Relaxed structures: ScGaAl2N4

In ScGaAl2N4, every Ga atom was replaced by Y or In. Each began in the structure of ScGaAl2N4, and the atoms and the lattice relaxed within its symmetry.

ScYAl2N4 (P4mm), unstable to distortion according to a learned potential, relaxed in PBEsol (VASP):
{"group": "P4mm", "cell": {"a": 3.197, "c": 8.543}, "sites": [["Al", "1a", 0, 0, 0.0123], ["Al", "1b", 0.5, 0.5, 0.2442], ["N", "1a", 0, 0, 0.2368], ["N", "1a", 0, 0, 0.7696], ["N", "1b", 0.5, 0.5, 0.024], ["N", "1b", 0.5, 0.5, 0.4769], ["Sc", "1a", 0, 0, 0.4764], ["Y", "1b", 0.5, 0.5, 0.7599]]}

ScInAl2N4 (P4mm), held on the lattice of ScGaAl2N4, relaxed in PBEsol (VASP):
{"group": "P4mm", "cell": {"a": 3.002, "c": 8.359}, "sites": [["Al", "1a", 0, 0, 0.0108], ["Al", "1b", 0.5, 0.5, 0.2431], ["In", "1b", 0.5, 0.5, 0.7544], ["N", "1a", 0, 0, 0.2395], ["N", "1a", 0, 0, 0.7681], ["N", "1b", 0.5, 0.5, 0.0171], ["N", "1b", 0.5, 0.5, 0.4801], ["Sc", "1a", 0, 0, 0.487]]}
